Relaxed structures: Ba3CrO5

One point defect at a time was put into Ba3CrO5: O vacancy (next to 6 Ba); Cr vacancy; Ba vacancy (8-fold site). The perfect cell has 36 atoms. Its lattice was held, and the atoms relaxed.

Ba3CrO5 (I4/mcm), spin-polarized, relaxed in r2SCAN:
{"group": "I4/mcm", "cell": {"a": 7.284, "c": 11.716}, "sites": [["Ba", "4a", 0, 0, 0.25], ["Ba", "8h", 0.18, 0.32, 0.5], ["Cr", "4b", 0, 0.5, 0.25], ["O", "4c", 0, 0, 0], ["O", "16l", 0.1356, 0.3644, 0.1577]]}

Ba3CrO5 (I4/mcm), spin-polarized, relaxed in PBEsol:
{"group": "I4/mcm", "cell": {"a": 7.185, "c": 11.658}, "sites": [["Ba", "4a", 0, 0, 0.25], ["Ba", "8h", 0.1792, 0.3208, 0.5], ["Cr", "4b", 0, 0.5, 0.25], ["O", "4c", 0, 0, 0], ["O", "16l", 0.1367, 0.3633, 0.1571]]}

Ba3CrO5 (I4/mcm), spin-polarized, relaxed in r2SCAN+rVV10:
{"group": "I4/mcm", "cell": {"a": 7.235, "c": 11.682}, "sites": [["Ba", "4a", 0, 0, 0.25], ["Ba", "8h", 0.1787, 0.3213, 0.5], ["Cr", "4b", 0, 0.5, 0.25], ["O", "4c", 0, 0, 0], ["O", "16l", 0.1365, 0.3635, 0.1577]]}

A neutral O vacancy (next to 6 Ba) in Ba3CrO5 (I4/mcm), 36-atom cell, spin-polarized, relaxed in r2SCAN:
{"group": "P4/m", "cell": {"a": 7.284, "c": 11.716}, "sites": [["Ba", "2g", 0, 0, 0.2643], ["Ba", "2h", 0.5, 0.5, 0.2596], ["Ba", "4j", 0.1841, 0.6671, 0], ["Ba", "4k", 0.1776, 0.3256, 0.5], ["Cr", "4i", 0, 0.5, 0.2483], ["O", "1b", 0, 0, 0.5], ["O", "1c", 0.5, 0.5, 0], ["O", "1d", 0.5, 0.5, 0.5], ["O", "8l", 0.1253, 0.3565, 0.1513], ["O", "8l", 0.1395, 0.6304, 0.3444]]}

A neutral O vacancy (next to 6 Ba) in Ba3CrO5 (I4/mcm), 36-atom cell, spin-polarized, relaxed in PBEsol:
{"group": "P4/m", "cell": {"a": 7.185, "c": 11.658}, "sites": [["Ba", "2g", 0, 0, 0.264], ["Ba", "2h", 0.5, 0.5, 0.2646], ["Ba", "4j", 0.1845, 0.6644, 0], ["Ba", "4k", 0.1755, 0.3259, 0.5], ["Cr", "4i", 0, 0.5, 0.2477], ["O", "1b", 0, 0, 0.5], ["O", "1c", 0.5, 0.5, 0], ["O", "1d", 0.5, 0.5, 0.5], ["O", "8l", 0.1192, 0.35, 0.1492], ["O", "8l", 0.1421, 0.6293, 0.3452]]}

A neutral O vacancy (next to 6 Ba) in Ba3CrO5 (I4/mcm), 36-atom cell, spin-polarized, relaxed in r2SCAN+rVV10:
{"group": "P4/m", "cell": {"a": 7.235, "c": 11.682}, "sites": [["Ba", "2g", 0, 0, 0.2646], ["Ba", "2h", 0.5, 0.5, 0.2582], ["Ba", "4j", 0.1827, 0.6667, 0], ["Ba", "4k", 0.1768, 0.3266, 0.5], ["Cr", "4i", 0, 0.5, 0.2483], ["O", "1b", 0, 0, 0.5], ["O", "1c", 0.5, 0.5, 0], ["O", "1d", 0.5, 0.5, 0.5], ["O", "8l", 0.1275, 0.3567, 0.1514], ["O", "8l", 0.1393, 0.6324, 0.3444]]}

A neutral Cr vacancy in Ba3CrO5 (I4/mcm), 36-atom cell, spin-polarized, relaxed in r2SCAN:
{"group": "P-42m", "cell": {"a": 7.284, "c": 11.716}, "sites": [["Ba", "2e", 0, 0.5, 0], ["Ba", "2f", 0, 0.5, 0.5], ["Ba", "4n", 0.1783, 0.1783, 0.2502], ["Ba", "4n", 0.3367, 0.3367, 0.7839], ["Cr", "1a", 0, 0, 0], ["Cr", "1b", 0.5, 0.5, 0.5], ["Cr", "1c", 0, 0, 0.5], ["O", "4m", 0, 0.5, 0.2674], ["O", "4n", 0.1295, 0.1295, 0.9111], ["O", "4n", 0.1322, 0.1322, 0.5812], ["O", "4n", 0.3389, 0.3389, 0.1121], ["O", "4n", 0.3661, 0.3661, 0.417]]}

A neutral Cr vacancy in Ba3CrO5 (I4/mcm), 36-atom cell, spin-polarized, relaxed in PBEsol:
{"group": "P-42m", "cell": {"a": 7.185, "c": 11.658}, "sites": [["Ba", "2e", 0, 0.5, 0], ["Ba", "2f", 0, 0.5, 0.5], ["Ba", "4n", 0.1764, 0.1764, 0.2503], ["Ba", "4n", 0.3366, 0.3366, 0.7829], ["Cr", "1a", 0, 0, 0], ["Cr", "1b", 0.5, 0.5, 0.5], ["Cr", "1c", 0, 0, 0.5], ["O", "4m", 0, 0.5, 0.2686], ["O", "4n", 0.1313, 0.1313, 0.9108], ["O", "4n", 0.1346, 0.1346, 0.582], ["O", "4n", 0.339, 0.339, 0.1131], ["O", "4n", 0.3657, 0.3657, 0.4162]]}

A neutral Cr vacancy in Ba3CrO5 (I4/mcm), 36-atom cell, spin-polarized, relaxed in r2SCAN+rVV10:
{"group": "P-42m", "cell": {"a": 7.235, "c": 11.682}, "sites": [["Ba", "2e", 0, 0.5, 0], ["Ba", "2f", 0, 0.5, 0.5], ["Ba", "4n", 0.1772, 0.1772, 0.2501], ["Ba", "4n", 0.3366, 0.3366, 0.7829], ["Cr", "1a", 0, 0, 0], ["Cr", "1b", 0.5, 0.5, 0.5], ["Cr", "1c", 0, 0, 0.5], ["O", "4m", 0, 0.5, 0.2674], ["O", "4n", 0.1302, 0.1302, 0.9108], ["O", "4n", 0.1333, 0.1333, 0.5816], ["O", "4n", 0.3379, 0.3379, 0.1106], ["O", "4n", 0.3654, 0.3654, 0.4165]]}

A neutral Ba vacancy (8-fold site) in Ba3CrO5 (I4/mcm), 36-atom cell, spin-polarized, relaxed in r2SCAN:
{"group": "Amm2", "cell": {"a": 11.716, "b": 10.302, "c": 10.302}, "sites": [["Ba", "2a", 0, 0, 0.6631], ["Ba", "2b", 0.5, 0, 0.1835], ["Ba", "2b", 0.5, 0, 0.8144], ["Ba", "4d", 0, 0.183, 0.003], ["Ba", "4e", 0.5, 0.1815, 0.501], ["Ba", "8f", 0.2324, 0.2361, 0.2548], ["Cr", "4c", 0.2511, 0, 0.5038], ["Cr", "4c", 0.2518, 0, 0.9933], ["O", "4c", 0.1615, 0, 0.8625], ["O", "4c", 0.1643, 0, 0.1254], ["O", "4c", 0.3362, 0, 0.3633], ["O", "4c", 0.3514, 0, 0.6286], ["O", "4d", 0, 0.2327, 0.7515], ["O", "4e", 0.5, 0.2455, 0.2495], ["O", "8f", 0.1686, 0.1402, 0.5141], ["O", "8f", 0.3413, 0.132, 0.9947]]}

A neutral Ba vacancy (8-fold site) in Ba3CrO5 (I4/mcm), 36-atom cell, spin-polarized, relaxed in PBEsol:
{"group": "Amm2", "cell": {"a": 11.658, "b": 10.161, "c": 10.161}, "sites": [["Ba", "2a", 0, 0, 0.663], ["Ba", "2b", 0.5, 0, 0.1817], ["Ba", "2b", 0.5, 0, 0.8163], ["Ba", "4d", 0, 0.1805, 0.0035], ["Ba", "4e", 0.5, 0.1815, 0.5007], ["Ba", "8f", 0.2328, 0.2365, 0.2546], ["Cr", "4c", 0.2507, 0, 0.5039], ["Cr", "4c", 0.2517, 0, 0.9934], ["O", "4c", 0.1603, 0, 0.8603], ["O", "4c", 0.1638, 0, 0.1283], ["O", "4c", 0.3366, 0, 0.3634], ["O", "4c", 0.3497, 0, 0.6304], ["O", "4d", 0, 0.2332, 0.7509], ["O", "4e", 0.5, 0.2459, 0.2495], ["O", "8f", 0.168, 0.1409, 0.513], ["O", "8f", 0.3427, 0.134, 0.9949]]}

A neutral Ba vacancy (8-fold site) in Ba3CrO5 (I4/mcm), 36-atom cell, spin-polarized, relaxed in r2SCAN+rVV10:
{"group": "Amm2", "cell": {"a": 11.682, "b": 10.231, "c": 10.231}, "sites": [["Ba", "2a", 0, 0, 0.6614], ["Ba", "2b", 0.5, 0, 0.1818], ["Ba", "2b", 0.5, 0, 0.8161], ["Ba", "4d", 0, 0.1815, 0.0032], ["Ba", "4e", 0.5, 0.1803, 0.5008], ["Ba", "8f", 0.2335, 0.2377, 0.2545], ["Cr", "4c", 0.251, 0, 0.5033], ["Cr", "4c", 0.2516, 0, 0.9938], ["O", "4c", 0.1615, 0, 0.8615], ["O", "4c", 0.1637, 0, 0.1266], ["O", "4c", 0.3376, 0, 0.3633], ["O", "4c", 0.3498, 0, 0.6306], ["O", "4d", 0, 0.2329, 0.7511], ["O", "4e", 0.5, 0.2462, 0.2496], ["O", "8f", 0.1684, 0.141, 0.5131], ["O", "8f", 0.3415, 0.133, 0.9954]]}
